Tetragonal Sm2Ni2Cd from first principles

The starting structure is that of Nd2Ni2In (Pbam), with Nd replaced by Sm, and In replaced by Cd.

VASP relaxed the atoms and the lattice in PBE, with PBE PAW potentials (Ni_pv, Cd, Sm_3), a 520 eV cutoff, Gaussian smearing of 0.1 eV and 4×4×7 k-points along the computed cell's own vectors. The spins are collinear and spin–orbit coupling is left out, so no moment has an orbital part. An atom's moment is the part within a sphere round it, so the atoms' moments needn't add up to the cell's.

Computing times, on virtual CPUs of a shared Intel Xeon server
Method | k-points | Work | Runs | Total CPU time
PBE (VASP) | 4×4×7 | 1 cell of 10 atoms, relaxed | 7 | 10 h
A total includes any relaxation, mostly from another method's geometry, and further runs for band edges, spin states, other properties or references, whose cells and meshes can differ.

The 4f electrons of Sm are frozen in the core, as in Sm³⁺, so no computed moment includes theirs. By Hund's rules the free ion has 0.71 μB, from spin and orbit together, and a crystal's field can lower that. The PBE formation energy is against the pure elements, each relaxed by the same method, and has no fitted corrections. In a test on known compounds, such values lay typically 0.05 eV per atom from measured enthalpies, and over 0.18 in one case of ten. It doesn't show whether the crystal is stable against other compounds.

The crystal is tetragonal, P4/mbm (No. 127), with a = 7.410 Å, c = 3.812 Å. These and the sites are of the conventional cell, and the computed one has 10 atoms.

Element | Site | Position | Spin moment in PBE, without the 4f electrons of Sm (μB)
Ni | 4g | 0.3839, 0.1161, 0 | 0.00
Cd | 2a | 0, 0, 0 | 0.00
Sm | 4h | 0.1774, 0.3226, 1/2 | 0.00

Net spin moment of the 10-atom cell, without the 4f electrons of Sm: PBE gives 0.00 μB
Formation energy: PBE gives −0.394 eV/atom
Volume: PBE gives 20.93 Å³ per atom

In PBE the state given has no atom with a moment of 0.1 μB or more, and no gap or one of under 0.1 eV. Its spins started with sizes of 1.5 μB on Ni. The crystal was first relaxed from a start with parallel spins, and two other patterns of signs were then tried at that geometry. Both ended with much the same moments as the first. An order that wasn't tried may lie lower. The relaxation kept the symmetry of the atoms and their starting spins. Any distortions of under 0.02 Å were then averaged out. The crystal started in the space group Pbam and ended in P4/mbm.